Relaxed structures: GeCu2O4

In GeCu2O4, one Ge atom in 4 was replaced by Rh or Ta. All runs used one cell of 28 atoms, in which the atoms and the lattice relaxed.

GeCu2O4 (Fddd), spin-polarized, not the ground state, relaxed in r2SCAN (VASP):
{"group": "Fddd", "origin": 2, "cell": {"a": 7.892, "b": 7.897, "c": 9.637}, "sites": [["Cu", "16c", 0, 0, 0], ["Ge", "8b", 0.125, 0.125, 0.625], ["O", "32h", 0.0042, 0.0043, 0.2676]]}

Ta substituting for Ge in GeCu2O4 (Fddd), 1 in 4, spin-polarized, not the ground state, relaxed in r2SCAN (VASP):
{"group": "C222", "cell": {"a": 7.968, "b": 9.824, "c": 7.975}, "sites": [["Cu", "8l", 0.1191, 0.3741, 0.8701], ["Cu", "8l", 0.1288, 0.1297, 0.6182], ["Ge", "2c", 0, 0.5, 0.5], ["Ge", "4k", 0.25, 0.25, 0.2491], ["O", "8l", 0.1183, 0.1455, 0.3749], ["O", "8l", 0.1241, 0.3551, 0.1171], ["O", "8l", 0.1279, 0.3942, 0.6271], ["O", "8l", 0.134, 0.1106, 0.865], ["Ta", "2a", 0, 0, 0]]}

Ta substituting for Ge in GeCu2O4 (Fddd), 1 in 4, spin-polarized, not the ground state, relaxed in PBEsol (VASP):
{"group": "C222", "cell": {"a": 7.937, "b": 9.933, "c": 7.938}, "sites": [["Cu", "8l", 0.1195, 0.3737, 0.8706], ["Cu", "8l", 0.1291, 0.1305, 0.619], ["Ge", "2c", 0, 0.5, 0.5], ["Ge", "4k", 0.25, 0.25, 0.2493], ["O", "8l", 0.1177, 0.1454, 0.3756], ["O", "8l", 0.1235, 0.3552, 0.1168], ["O", "8l", 0.1281, 0.394, 0.6277], ["O", "8l", 0.1344, 0.1102, 0.865], ["Ta", "2a", 0, 0, 0]]}
